Relaxed structures from a DFT study of interstitial Au in GeSi (F-43m)

They can include metastable forms and reference structures, such as a clean host or a free molecule. Learned potentials proposed many of the starting structures, and made any amorphous part.

A periodic cell (AuGe64Si64, charge +1), relaxed in r2SCAN:
129
Lattice="-11.0936 0 11.0936 0 11.0936 11.0936 -11.0936 11.0936 0" pbc="T T T"
Ge -2.752 0.015 2.751
Ge -2.796 5.543 2.8
Ge -8.314 5.553 2.763
Ge -11.086 8.342 2.755
Ge -5.541 8.296 2.796
Ge -8.316 11.088 2.796
Ge -11.092 13.873 2.794
Si -4.178 4.152 4.18
Si -6.936 6.92 4.176
Si -9.708 9.71 4.166
Si -12.476 12.484 4.164
Ge -5.507 0.032 5.508
Ge -11.068 5.59 5.506
Ge -13.864 8.332 5.54
Ge -8.314 8.33 5.543
Ge -2.795 8.295 5.545
Ge -11.092 11.096 5.55
Ge -13.856 13.871 5.547
Ge -5.573 5.519 5.574
Si -4.176 6.917 6.938
Si -9.706 6.964 6.926
Si -12.479 9.713 6.934
Si -6.931 9.716 6.932
Si -15.23 12.487 6.931
Si -9.706 12.485 6.934
Si -12.474 15.26 6.934
Si -6.966 4.131 6.966
Ge -13.879 5.57 8.316
Ge -8.33 5.594 8.329
Ge -16.628 8.316 8.318
Ge -11.094 8.329 8.323
Ge -5.544 8.327 8.315
Ge -13.863 11.093 8.324
Ge -8.318 11.098 8.319
Ge -2.795 11.086 8.316
Ge -16.598 13.86 8.337
Ge -11.092 13.868 8.32
Ge -13.856 16.646 8.319
Ge -11.097 19.396 8.318
Au -8.904 2.203 8.892
Si -12.486 6.946 9.703
Si -6.927 6.961 9.706
Si -15.236 9.693 9.706
Si -9.705 9.715 9.705
Si -4.167 9.708 9.706
Si -12.479 12.484 9.706
Si -6.932 12.485 9.705
Si -15.229 15.267 9.708
Si -9.706 15.256 9.704
Si -12.48 18.029 9.711
Si -9.761 4.304 9.763
Si -17.879 12.426 9.791
Ge -11.06 0.037 11.061
Ge -16.638 5.551 11.089
Ge -5.506 5.591 11.071
Ge -13.862 8.316 11.102
Ge -8.321 8.329 11.093
Ge -2.753 8.346 11.087
Ge -11.091 11.098 11.091
Ge -5.548 11.095 11.091
Ge -13.861 13.867 11.095
Ge -8.318 13.869 11.09
Ge -2.795 13.87 11.095
Ge -11.091 16.64 11.091
Ge -8.315 19.393 11.099
Ge -11.172 5.584 11.172
Ge -16.583 11.006 11.181
Ge -19.329 13.908 11.28
Si -12.518 4.141 12.517
Si -15.253 6.93 12.483
Si -9.701 6.946 12.485
Si -18.04 9.671 12.518
Si -12.475 9.712 12.477
Si -6.933 9.714 12.478
Si -20.795 12.483 12.52
Si -15.239 12.488 12.494
Si -9.705 12.485 12.476
Si -4.168 12.485 12.479
Si -17.935 15.349 12.528
Si -12.478 15.259 12.478
Si -6.932 15.26 12.472
Si -9.709 18.027 12.48
Si -15.228 18.06 12.479
Si -12.45 20.835 12.454
Ge -8.316 5.567 13.879
Ge -11.097 8.316 13.863
Ge -5.542 8.331 13.863
Ge -13.864 11.088 13.866
Ge -8.323 11.095 13.861
Ge -16.625 13.87 13.88
Ge -11.093 13.867 13.859
Ge -5.548 13.873 13.859
Ge -13.861 16.649 13.861
Si -9.703 9.694 15.237
Si -12.492 12.489 15.239
Si -6.933 12.487 15.232
Si -9.706 15.267 15.225
Si -12.48 18.058 15.23
Si -15.228 20.814 15.226
Si -12.481 6.931 15.255
Si -15.253 9.708 15.256
Si -18.023 12.49 15.258
Si -20.79 15.263 15.258
Si -15.252 15.271 15.251
Si -18.019 18.039 15.255
Ge -11.089 5.55 16.64
Ge -8.318 8.318 16.633
Ge -11.179 11.006 16.584
Ge -16.637 11.097 16.639
Ge -19.411 13.87 16.643
Ge -13.879 13.871 16.624
Ge -8.338 13.861 16.599
Ge -16.642 16.643 16.641
Si -9.79 12.427 17.876
Si -12.53 15.354 17.933
Si -17.943 20.774 17.946
Si -12.517 9.671 18.042
Si -15.256 12.49 18.023
Si -18.025 15.258 18.027
Si -20.793 18.028 18.025
Si -15.254 18.038 18.016
Ge -11.289 13.911 19.33
Ge -16.639 13.87 19.412
Ge -19.411 16.64 19.412
Ge -19.358 22.016 19.371
Si -12.523 12.481 20.797
Si -15.255 15.264 20.791
Si -18.023 18.028 20.792
Si -20.8 20.764 20.803

A periodic cell (AuGe64Si64, charge +1), relaxed in r2SCAN:
129
Lattice="-11.0936 0 11.0936 0 11.0936 11.0936 -11.0936 11.0936 0" pbc="T T T"
Ge -5.549 5.556 0.009
Ge -5.55 2.78 2.781
Ge -8.325 5.568 2.796
Ge -2.777 5.555 2.779
Ge -5.565 8.333 2.799
Si -9.709 9.707 4.122
Si -12.568 12.576 4.113
Si -4.181 4.189 4.163
Si -6.96 6.966 4.192
Ge -11.175 11.136 5.354
Ge -8.318 2.768 5.549
Ge -2.811 2.814 5.573
Ge -5.562 5.566 5.556
Ge -8.351 8.355 5.584
Si -6.928 4.155 6.932
Si -9.703 6.896 6.939
Si -4.147 6.933 6.932
Si -12.623 9.651 6.857
Si -6.89 9.708 6.941
Si -15.275 12.49 6.936
Si -9.644 12.622 6.884
Si -12.484 15.28 6.937
Au -10.496 10.505 7.724
Ge -11.093 2.77 8.323
Ge -8.309 5.524 8.325
Ge -5.52 8.31 8.325
Ge -19.414 11.094 8.323
Ge -13.902 11.084 8.307
Ge -16.646 13.868 8.329
Ge -11.08 13.909 8.313
Ge -13.866 16.647 8.331
Ge -11.093 19.416 8.325
Ge -11.138 8.144 8.38
Ge -8.126 11.141 8.402
Si -9.711 4.158 9.71
Si -6.894 6.898 9.694
Si -15.273 9.711 9.711
Si -4.154 9.716 9.711
Si -18.034 12.485 9.712
Si -12.446 12.451 9.676
Si -15.235 15.238 9.707
Si -9.705 15.281 9.717
Si -12.481 18.038 9.713
Si -12.561 6.903 9.793
Si -6.883 12.575 9.802
Si -9.626 9.652 9.856
Ge -11.093 0.002 11.093
Ge -13.865 2.775 11.094
Ge -8.323 2.775 11.1
Ge -11.091 5.54 11.105
Ge -8.234 8.235 11.148
Ge -13.904 8.349 11.136
Ge -2.775 8.325 11.1
Ge -16.646 11.098 11.096
Ge -11.077 11.085 11.133
Ge -5.532 11.094 11.112
Ge -13.836 13.838 11.069
Ge -8.341 13.909 11.138
Ge -16.617 16.616 11.099
Ge -11.098 16.647 11.099
Si -12.49 4.171 12.481
Si -15.278 6.945 12.509
Si -9.706 6.919 12.499
Si -18.026 9.707 12.474
Si -12.479 9.712 12.505
Si -6.918 9.713 12.498
Si -20.807 12.485 12.481
Si -15.232 12.473 12.464
Si -9.705 12.491 12.507
Si -4.161 12.496 12.485
Si -18.021 15.25 12.482
Si -12.473 15.237 12.467
Si -6.932 15.284 12.508
Si -15.248 18.025 12.482
Si -9.702 18.028 12.474
Si -12.48 20.809 12.48
Ge -19.408 11.094 13.849
Ge -16.614 13.861 13.846
Ge -13.866 16.614 13.848
Ge -11.094 19.404 13.847
Ge -11.094 2.793 13.855
Ge -11.086 8.319 13.874
Ge -13.863 11.098 13.878
Ge -8.319 11.09 13.875
Ge -2.786 11.095 13.857
Ge -11.097 13.868 13.88
Ge -19.403 16.635 13.872
Ge -16.636 19.405 13.87
Si -17.99 12.462 15.221
Si -20.803 15.267 15.247
Si -12.463 17.992 15.221
Si -15.266 20.807 15.245
Si -12.475 6.937 15.255
Si -15.243 9.709 15.258
Si -9.706 9.71 15.261
Si -12.481 12.486 15.267
Si -6.933 12.482 15.255
Si -15.251 15.251 15.254
Si -9.702 15.251 15.256
Si -18.028 18.031 15.26
Ge -11.089 5.553 16.643
Ge -13.858 8.32 16.642
Ge -16.619 11.095 16.64
Ge -11.093 11.094 16.645
Ge -5.552 11.091 16.643
Ge -19.337 13.904 16.566
Ge -13.869 13.869 16.65
Ge -16.642 16.634 16.637
Ge -11.092 16.622 16.638
Ge -13.918 19.328 16.561
Ge -19.414 19.415 16.645
Si -12.477 9.71 18.03
Si -15.25 12.486 18.039
Si -9.706 12.481 18.029
Si -18.019 15.265 18.034
Si -12.479 15.254 18.036
Si -20.801 18.035 18.031
Si -15.27 18.012 18.032
Si -18.03 20.804 18.03
Ge -13.862 11.095 19.417
Ge -16.625 13.886 19.42
Ge -19.413 16.647 19.413
Ge -13.875 16.634 19.416
Ge -16.644 19.413 19.412
Si -12.48 12.484 20.803
Si -15.252 15.266 20.813
Si -18.025 18.03 20.8
Si -20.8 20.804 20.802
Ge -19.412 19.413 22.183

A periodic cell (AuGe27Si27, charge +1), relaxed in r2SCAN:
55
Lattice="-8.3202 0 8.3202 0 8.3202 8.3202 -8.3202 8.3202 0" pbc="T T T"
Au -2.666 2.578 2.682
Si -4.13 4.178 4.127
Si -6.886 6.911 4.121
Si -9.588 9.635 4.267
Ge -5.537 0.029 5.533
Ge -5.516 5.529 5.513
Ge -8.219 8.229 5.594
Ge -11.035 11.089 5.603
Si -6.9 4.147 6.892
Si -9.702 6.923 6.925
Si -4.124 6.912 6.885
Si -12.467 9.715 6.929
Si -6.91 9.729 6.912
Si -9.662 12.521 6.934
Ge -5.59 8.233 8.224
Ge -8.318 0.03 8.305
Ge -5.527 2.781 8.306
Ge -13.865 5.581 8.291
Ge -8.268 5.553 8.259
Ge -11.07 8.332 8.298
Ge -8.3 11.099 8.299
Ge -11.074 13.87 8.309
Si -9.661 4.236 9.646
Si -4.258 9.644 9.586
Si -6.93 6.921 9.695
Si -12.478 6.972 9.668
Si -15.234 9.718 9.684
Si -9.687 9.723 9.683
Si -12.46 12.489 9.691
Si -6.934 12.521 9.66
Si -9.678 15.261 9.674
Ge -5.601 11.09 11.032
Ge -11.066 5.63 11.057
Ge -5.523 5.551 11.074
Ge -13.852 8.334 11.07
Ge -8.303 8.331 11.062
Ge -16.548 11.102 11.117
Ge -11.075 11.098 11.07
Ge -8.312 13.873 11.068
Ge -11.082 16.561 11.086
Si -9.675 6.971 12.47
Si -12.463 9.721 12.454
Si -6.932 9.713 12.46
Si -15.219 12.528 12.492
Si -9.697 12.494 12.452
Si -12.493 15.262 12.485
Ge -11.081 8.332 13.841
Ge -13.847 11.099 13.84
Ge -8.313 11.103 13.835
Ge -11.08 13.875 13.835
Ge -8.299 5.58 13.857
Si -9.694 9.719 15.22
Si -12.499 12.532 15.209
Si -15.247 15.301 15.239
Ge -11.124 11.105 16.537

A periodic cell (AuGe27Si27, atomic moments summing to 0.4 μB), relaxed in r2SCAN:
55
Lattice="-8.3202 0 8.3202 0 8.3202 8.3202 -8.3202 8.3202 0" pbc="T T T"
Ge -8.356 5.588 2.811
Ge -5.628 8.335 2.814
Si -4.283 4.271 4.088
Si -9.751 9.728 4.094
Si -7.007 6.996 4.197
Ge -2.902 2.848 5.344
Ge -5.617 5.589 5.548
Ge -2.781 8.297 5.53
Ge -5.539 11.072 5.535
Ge -8.408 8.373 5.6
Si -6.954 4.15 6.918
Si -4.159 6.916 6.923
Si -12.565 9.671 6.871
Si -9.686 12.513 6.891
Si -9.755 6.904 6.952
Si -6.899 9.714 6.953
Au -10.116 10.062 7.323
Ge -5.567 2.743 8.284
Ge -8.339 5.52 8.302
Ge -2.765 5.522 8.288
Ge -5.539 8.286 8.312
Ge -0.016 8.303 8.297
Ge -2.793 11.08 8.305
Ge -5.575 13.864 8.303
Ge -11.211 8.108 8.418
Ge -8.14 11.146 8.435
Si -9.738 4.162 9.689
Si -6.924 6.891 9.684
Si -15.275 9.706 9.676
Si -4.179 9.701 9.695
Si -12.462 12.43 9.661
Si -9.726 15.244 9.68
Si -12.642 6.88 9.823
Si -9.674 9.655 9.766
Si -6.893 12.593 9.805
Ge -13.846 13.811 11.048
Ge -8.338 2.764 11.051
Ge -11.109 5.551 11.078
Ge -8.293 8.253 11.095
Ge -2.792 8.295 11.061
Ge -11.089 11.055 11.081
Ge -5.569 11.068 11.088
Si -15.24 12.444 12.441
Si -12.484 15.216 12.445
Si -9.71 6.911 12.473
Si -12.485 9.696 12.468
Si -6.947 9.684 12.464
Si -9.726 12.467 12.467
Ge -5.572 8.261 13.815
Ge -8.332 11.075 13.846
Ge -16.615 13.839 13.818
Ge -11.108 13.836 13.856
Si -9.723 9.7 15.235
Si -15.275 15.24 15.228
Si -12.502 12.478 15.25

A periodic cell (AuGe27Si27, charge +1), relaxed in HSE06:
55
Lattice="-8.3202 0 8.3202 0 8.3202 8.3202 -8.3202 8.3202 0" pbc="T T T"
Ge -2.678 2.662 0.028
Ge -0.037 2.67 2.662
Ge -5.544 8.3 2.76
Si -4.157 4.162 4.138
Si -6.928 6.932 4.15
Si -9.711 9.696 4.141
Ge -2.773 2.768 5.516
Ge -5.544 5.537 5.524
Ge -8.312 8.325 5.526
Ge -2.776 8.299 5.527
Ge -10.904 5.582 5.628
Ge -5.598 10.919 5.588
Si -6.93 4.166 6.907
Si -4.169 6.932 6.908
Si -12.482 9.722 6.9
Si -9.719 12.489 6.895
Si -9.67 7.038 7.004
Si -7.02 9.699 7
Ge -5.548 2.765 8.282
Ge -13.827 5.519 8.325
Ge -8.322 5.539 8.294
Ge -2.781 5.537 8.281
Ge -5.545 8.325 8.291
Ge -11.124 8.367 8.343
Ge -8.365 11.139 8.344
Si -7.03 7.038 9.639
Si -15.226 9.657 9.641
Si -9.658 15.207 9.641
Si -9.703 4.165 9.685
Si -12.476 6.935 9.702
Si -4.161 9.691 9.697
Si -9.755 9.769 9.73
Si -12.499 12.491 9.655
Si -6.914 12.485 9.7
Ge -5.645 5.598 10.883
Ge -2.688 8.317 10.993
Ge -11.092 5.535 11.074
Ge -8.366 8.367 11.097
Ge -11.145 11.143 11.121
Ge -5.535 11.086 11.076
Ge -8.3 13.854 11.083
Si -15.393 12.422 12.355
Si -12.424 15.37 12.386
Si -9.72 6.936 12.455
Si -12.488 9.679 12.473
Si -6.924 9.719 12.459
Si -9.675 12.485 12.477
Au -13.269 13.26 13.258
Ge -8.343 5.524 13.811
Ge -5.522 8.336 13.818
Ge -8.303 11.082 13.848
Si -9.658 9.654 15.21
Si -15.196 15.196 15.181
Si -12.369 12.411 15.382
Ge -16.585 16.57 16.571

A periodic cell (AuGe27Si27, net moment 1 μB), relaxed in HSE06:
55
Lattice="-8.3202 0 8.3202 0 8.3202 8.3202 -8.3202 8.3202 0" pbc="T T T"
Ge -2.69 2.682 0.008
Ge -5.515 5.506 0.038
Ge -2.675 0.017 2.659
Ge -0.025 2.68 2.675
Si -4.154 4.154 4.134
Si -6.93 6.93 4.143
Si -9.697 9.694 4.132
Ge -5.508 0.033 5.486
Ge -2.766 2.758 5.512
Ge -5.542 5.533 5.523
Ge -0.054 5.508 5.495
Ge -8.313 8.315 5.528
Ge -5.564 10.988 5.55
Ge -10.982 5.558 5.556
Si -6.93 4.158 6.91
Si -4.163 6.93 6.91
Si -9.684 6.973 6.947
Si -12.472 9.72 6.905
Si -6.968 9.696 6.947
Si -9.729 12.474 6.909
Ge -5.543 2.76 8.291
Ge -8.317 5.541 8.296
Ge -2.774 5.537 8.293
Ge -11.103 8.331 8.313
Ge -5.548 8.316 8.294
Ge -8.339 11.105 8.317
Si -15.237 9.657 9.642
Si -9.656 15.239 9.637
Si -9.695 4.16 9.68
Si -12.471 6.936 9.703
Si -6.97 6.974 9.663
Si -9.728 9.731 9.706
Si -4.153 9.694 9.679
Si -12.481 12.479 9.665
Si -6.931 12.473 9.709
Ge -5.578 5.559 10.961
Ge -11.086 5.53 11.067
Ge -13.862 8.306 11.077
Ge -8.335 8.332 11.082
Ge -11.115 11.11 11.095
Ge -5.531 11.077 11.066
Ge -8.313 13.856 11.076
Si -15.362 12.413 12.377
Si -12.399 15.361 12.371
Si -9.721 6.936 12.452
Si -12.481 9.689 12.463
Si -6.926 9.719 12.451
Si -9.684 12.478 12.461
Au -13.602 13.619 13.587
Ge -11.094 8.307 13.843
Ge -8.31 11.08 13.843
Si -9.659 9.657 15.219
Si -15.18 15.186 15.161
Si -12.397 12.408 15.348
Ge -16.582 16.567 16.566

A periodic cell (AuGe27Si27, charge -1), relaxed in HSE06:
55
Lattice="-8.3202 0 8.3202 0 8.3202 8.3202 -8.3202 8.3202 0" pbc="T T T"
Ge -2.754 2.742 0.025
Ge -0.053 0.034 0.055
Ge -5.556 5.539 0.074
Ge -2.736 0.018 2.747
Ge -0.028 2.736 2.756
Ge -8.32 5.548 2.773
Ge -2.773 5.546 2.775
Ge -5.543 8.319 2.775
Si -4.16 4.153 4.162
Si -6.931 6.938 4.162
Si -9.706 9.703 4.163
Ge -11.024 5.534 5.54
Ge -5.547 5.537 5.549
Ge -2.776 8.32 5.546
Ge -5.548 11.021 5.544
Ge -11.088 11.082 5.548
Ge -5.551 0.045 5.554
Ge -0.071 5.543 5.557
Ge -8.317 8.318 5.551
Si -6.935 4.154 6.936
Si -9.691 6.941 6.931
Si -4.162 6.938 6.936
Si -12.48 9.725 6.937
Si -6.936 9.694 6.937
Si -9.731 12.48 6.945
Ge -8.321 5.546 8.323
Ge -11.095 8.314 8.315
Ge -5.55 8.319 8.324
Ge -13.872 11.08 8.326
Ge -8.319 11.094 8.319
Ge -11.089 13.872 8.325
Si -9.707 4.175 9.709
Si -12.479 6.943 9.721
Si -6.933 6.94 9.697
Si -15.254 9.707 9.715
Si -9.706 9.711 9.707
Si -4.162 9.702 9.711
Si -12.471 12.477 9.682
Si -6.942 12.477 9.732
Si -9.709 15.275 9.717
Ge -5.541 5.531 11.027
Ge -8.316 8.315 11.099
Ge -11.091 11.096 11.095
Ge -5.545 11.079 11.092
Si -15.304 12.45 12.43
Si -12.45 15.295 12.445
Si -9.722 6.945 12.48
Si -12.476 9.695 12.475
Si -6.933 9.722 12.482
Si -9.679 12.48 12.473
Ge -8.324 11.081 13.87
Au -13.891 13.871 13.886
Si -9.712 9.71 15.252
Si -12.434 12.446 15.302
Si -15.308 15.317 15.312

A periodic cell (AuGe27Si27, charge +1), relaxed in DD-RSH-CAM:
55
Lattice="-8.3202 0 8.3202 0 8.3202 8.3202 -8.3202 8.3202 0" pbc="T T T"
Ge -2.673 2.656 0.031
Ge -0.041 2.665 2.657
Ge -5.544 8.3 2.761
Si -4.157 4.162 4.138
Si -6.928 6.931 4.15
Si -9.712 9.697 4.141
Ge -2.774 2.769 5.516
Ge -5.544 5.536 5.524
Ge -8.311 8.325 5.524
Ge -2.777 8.299 5.526
Ge -10.904 5.588 5.632
Ge -5.604 10.92 5.593
Si -6.93 4.166 6.907
Si -4.169 6.931 6.907
Si -12.483 9.721 6.899
Si -9.719 12.49 6.894
Si -9.667 7.043 7.008
Si -7.024 9.697 7.005
Ge -5.548 2.765 8.283
Ge -13.824 5.516 8.322
Ge -8.321 5.537 8.293
Ge -2.781 5.536 8.281
Ge -5.543 8.325 8.29
Ge -11.124 8.37 8.345
Ge -8.367 11.141 8.347
Si -7.035 7.042 9.636
Si -15.224 9.655 9.639
Si -9.655 15.205 9.639
Si -9.703 4.167 9.685
Si -12.476 6.935 9.701
Si -4.161 9.691 9.698
Si -9.759 9.774 9.734
Si -12.503 12.494 9.657
Si -6.913 12.486 9.7
Ge -5.65 5.603 10.883
Ge -2.683 8.319 10.989
Ge -11.093 5.536 11.074
Ge -8.368 8.369 11.097
Ge -11.149 11.147 11.125
Ge -5.535 11.086 11.077
Ge -8.3 13.852 11.084
Si -15.394 12.416 12.349
Si -12.417 15.37 12.379
Si -9.719 6.936 12.456
Si -12.492 9.681 12.476
Si -6.924 9.718 12.46
Si -9.677 12.488 12.481
Au -13.272 13.262 13.261
Ge -8.34 5.522 13.808
Ge -5.518 8.333 13.815
Ge -8.304 11.082 13.847
Si -9.656 9.652 15.209
Si -15.193 15.194 15.178
Si -12.363 12.405 15.383
Ge -16.582 16.567 16.568

A periodic cell (AuGe27Si27, net moment 1 μB), relaxed in DD-RSH-CAM:
55
Lattice="-8.3202 0 8.3202 0 8.3202 8.3202 -8.3202 8.3202 0" pbc="T T T"
Ge -2.684 2.676 0.013
Ge -5.514 5.504 0.035
Ge -2.669 0.022 2.653
Ge -0.031 2.675 2.669
Si -4.155 4.154 4.135
Si -6.929 6.929 4.143
Si -9.697 9.695 4.136
Ge -5.506 0.027 5.484
Ge -2.766 2.758 5.513
Ge -5.542 5.532 5.523
Ge -0.051 5.506 5.494
Ge -8.312 8.314 5.527
Ge -10.982 5.56 5.558
Ge -5.567 10.987 5.552
Si -6.93 4.157 6.909
Si -4.163 6.93 6.909
Si -9.682 6.976 6.949
Si -12.474 9.719 6.904
Si -6.97 9.695 6.949
Si -9.728 12.475 6.909
Ge -5.543 2.76 8.291
Ge -8.316 5.54 8.296
Ge -2.775 5.536 8.294
Ge -11.103 8.333 8.314
Ge -5.547 8.315 8.293
Ge -8.34 11.106 8.318
Si -15.234 9.657 9.642
Si -9.654 15.236 9.636
Si -9.696 4.165 9.681
Si -12.472 6.936 9.701
Si -6.972 6.977 9.662
Si -9.73 9.734 9.707
Si -4.156 9.694 9.679
Si -12.483 12.48 9.667
Si -6.931 12.473 9.708
Ge -5.58 5.561 10.962
Ge -11.087 5.531 11.069
Ge -13.861 8.305 11.078
Ge -8.336 8.334 11.082
Ge -11.116 11.111 11.097
Ge -5.532 11.077 11.067
Ge -8.313 13.855 11.077
Si -15.363 12.406 12.37
Si -12.392 15.361 12.363
Si -9.719 6.937 12.452
Si -12.483 9.69 12.465
Si -6.926 9.718 12.452
Si -9.686 12.479 12.462
Au -13.607 13.623 13.592
Ge -11.094 8.306 13.842
Ge -8.31 11.08 13.842
Si -9.658 9.657 15.216
Si -15.186 15.193 15.167
Si -12.39 12.402 15.349
Ge -16.585 16.57 16.569

A periodic cell (AuGe27Si27, charge -1), relaxed in DD-RSH-CAM:
55
Lattice="-8.3202 0 8.3202 0 8.3202 8.3202 -8.3202 8.3202 0" pbc="T T T"
Ge -2.754 2.742 0.025
Ge -0.053 0.034 0.055
Ge -5.556 5.539 0.074
Ge -2.736 0.018 2.747
Ge -0.028 2.736 2.756
Ge -8.32 5.548 2.773
Ge -2.773 5.546 2.775
Ge -5.543 8.319 2.775
Si -4.16 4.153 4.162
Si -6.931 6.938 4.162
Si -9.706 9.703 4.163
Ge -11.024 5.534 5.54
Ge -5.547 5.537 5.549
Ge -2.776 8.32 5.546
Ge -5.548 11.021 5.544
Ge -11.088 11.082 5.548
Ge -5.551 0.045 5.554
Ge -0.071 5.543 5.557
Ge -8.317 8.318 5.551
Si -6.935 4.154 6.936
Si -9.691 6.941 6.931
Si -4.162 6.938 6.936
Si -12.48 9.725 6.937
Si -6.936 9.694 6.937
Si -9.731 12.48 6.945
Ge -8.321 5.546 8.323
Ge -11.095 8.314 8.315
Ge -5.55 8.319 8.324
Ge -13.872 11.08 8.326
Ge -8.319 11.094 8.319
Ge -11.089 13.872 8.325
Si -9.707 4.175 9.709
Si -12.479 6.943 9.721
Si -6.933 6.94 9.697
Si -15.254 9.707 9.715
Si -9.706 9.711 9.707
Si -4.162 9.702 9.711
Si -12.471 12.477 9.682
Si -6.942 12.477 9.732
Si -9.709 15.275 9.717
Ge -5.541 5.531 11.027
Ge -8.316 8.315 11.099
Ge -11.091 11.096 11.095
Ge -5.545 11.079 11.092
Si -15.304 12.45 12.43
Si -12.45 15.295 12.445
Si -9.722 6.945 12.48
Si -12.476 9.695 12.475
Si -6.933 9.722 12.482
Si -9.679 12.48 12.473
Ge -8.324 11.081 13.87
Au -13.891 13.871 13.886
Si -9.712 9.71 15.252
Si -12.434 12.446 15.302
Si -15.308 15.317 15.312
